Relaxed structures: Hg2TeBr3

One point defect at a time was put into Hg2TeBr3: Hg vacancy (4-fold site); Li interstitial. The perfect cell has 24 atoms. Its lattice was held, and the atoms relaxed.

Hg2TeBr3 (P21/c), relaxed in r2SCAN+D3(BJ):
{"group": "P2_1/c", "cell": {"a": 7.559, "b": 10.005, "c": 11.665, "beta": 122.19}, "sites": [["Br", "4e", 0.2334, 0.7439, 0.7629], ["Br", "4e", 0.2655, 0.021, 0.015], ["Br", "4e", 0.351, 0.1531, 0.3676], ["Hg", "4e", 0.041, 0.6882, 0.4739], ["Hg", "4e", 0.467, 0.0687, 0.6503], ["Te", "4e", 0.0912, 0.0641, 0.6261]]}

Hg2TeBr3 (P21/c), relaxed in rVV10:
{"group": "P2_1/c", "cell": {"a": 7.585, "b": 10.201, "c": 11.411, "beta": 120.93}, "sites": [["Br", "4e", 0.2446, 0.7447, 0.7629], ["Br", "4e", 0.2609, 0.0236, 0.004], ["Br", "4e", 0.3396, 0.1532, 0.3665], ["Hg", "4e", 0.0291, 0.6886, 0.463], ["Hg", "4e", 0.4691, 0.0577, 0.6647], ["Te", "4e", 0.0831, 0.058, 0.6327]]}

A neutral Hg vacancy (4-fold site) in Hg2TeBr3 (P21/c), 24-atom cell, relaxed in r2SCAN+D3(BJ):
23
Lattice="-7.5583 0 -0.0658 -1.2591 0 -9.8837 0 -10.0055 0" pbc="T T T"
Br -6.836 -9.889 -9.846
Hg -6.141 -5.722 -8.504
Br -4.632 -3.509 -8.525
Te -1.262 -5.15 -8.395
Br -4.41 -7.477 -7.673
Br -8.466 -2.901 -7.395
Hg -6.462 -9.8 -7.117
Br -0.973 -8.461 -6.457
Te -4.194 -0.884 -6.11
Hg -5.215 -3.143 -5.082
Br -6.501 -5.308 -4.958
Br -2.625 -4.951 -4.9
Hg -4.107 -7.012 -4.761
Te -4.533 -9.443 -3.712
Br -7.942 -1.621 -3.723
Hg -1.929 -9.374 -2.886
Br -7.661 -7.691 -2.439
Br -4.39 -2.642 -2.345
Hg -2.574 -4.37 -1.578
Br -4.187 -6.495 -1.345
Te -7.466 -4.279 -1.259
Hg -7.443 -1.593 -0.67
Br -2.056 -0.269 -0.097

A neutral Hg vacancy (4-fold site) in Hg2TeBr3 (P21/c), 24-atom cell, relaxed in rVV10:
23
Lattice="-7.5823 0 -0.2087 -1.4503 0 -9.8317 0 -10.2008 0" pbc="T T T"
Br -4.838 -3.604 -8.535
Hg -6.426 -5.884 -8.378
Te -1.558 -5.18 -8.179
Br -4.457 -7.57 -7.773
Br -8.641 -2.829 -7.433
Hg -6.608 -10.019 -7.292
Br -1.086 -8.547 -6.413
Te -4.246 -0.836 -6.254
Hg -5.244 -3.157 -5.169
Br -6.619 -5.349 -4.928
Br -2.652 -5.094 -4.938
Hg -4.284 -7.151 -4.782
Br -7.975 -1.575 -3.946
Te -4.679 -9.66 -3.751
Hg -2.022 -9.513 -2.927
Br -7.707 -7.841 -2.562
Br -4.361 -2.694 -2.399
Hg -2.581 -4.577 -1.609
Br -4.3 -6.678 -1.413
Te -7.438 -4.505 -1.358
Hg -7.507 -1.727 -0.914
Br -5.653 -10.05 -0.2
Br -2.092 -0.323 -0.073

A neutral Li interstitial in Hg2TeBr3 (P21/c), 24-atom cell, spin-polarized, relaxed in r2SCAN+D3(BJ):
25
Lattice="-7.5583 0 -0.0658 -1.2591 0 -9.8837 0 -10.0055 0" pbc="T T T"
Br -6.616 -0.146 -9.866
Br -2.981 -9.946 -9.536
Hg -7.839 -8.061 -9.236
Br -4.4 -3.29 -8.525
Te -1.267 -5.768 -8.326
Hg -6.345 -4.862 -8.26
Br -4.606 -7.253 -7.754
Br -1.168 -2.41 -7.263
Hg -6.911 -0.952 -6.313
Te -4.261 -0.574 -6.161
Br -8.099 -8.452 -6.033
Br -6.281 -4.644 -5.134
Hg -3.748 -2.979 -5.053
Hg -4.967 -6.838 -4.943
Br -2.484 -5.2 -4.779
Te -4.564 -9.208 -3.737
Hg -1.86 -9.101 -3.596
Br -0.51 -1.423 -3.619
Br -4.202 -2.529 -2.285
Br -0.327 -7.538 -2.167
Hg -2.401 -4.386 -1.72
Te -7.324 -4.235 -1.486
Br -4.161 -6.457 -1.422
Hg -0.129 -1.824 -0.399
Li -2.265 -7.607 -0.309

A neutral Li interstitial in Hg2TeBr3 (P21/c), 24-atom cell, spin-polarized, relaxed in rVV10:
25
Lattice="-7.5823 0 -0.2087 -1.4503 0 -9.8317 0 -10.2008 0" pbc="T T T"
Br -6.797 -0.074 -9.968
Br -3.226 0.001 -9.577
Hg -8.186 -8.183 -9.377
Br -4.55 -3.392 -8.549
Hg -6.541 -5.036 -8.266
Te -1.54 -5.844 -8.218
Br -4.732 -7.424 -7.762
Br -1.232 -2.454 -7.203
Hg -6.969 -0.801 -6.576
Te -4.263 -0.492 -6.259
Br -8.33 -8.592 -6.171
Hg -3.942 -3.024 -5.185
Br -6.433 -4.742 -5.15
Hg -5.043 -6.962 -4.832
Br -2.577 -5.281 -4.814
Br -7.987 -1.459 -3.779
Te -4.726 -9.454 -3.716
Hg -1.963 -9.46 -3.487
Br -4.242 -2.532 -2.332
Br -0.42 -7.646 -2.197
Hg -2.398 -4.428 -1.775
Te -7.291 -4.383 -1.639
Br -4.248 -6.554 -1.462
Hg -7.59 -1.912 -0.582
Li -2.38 -7.809 -0.372
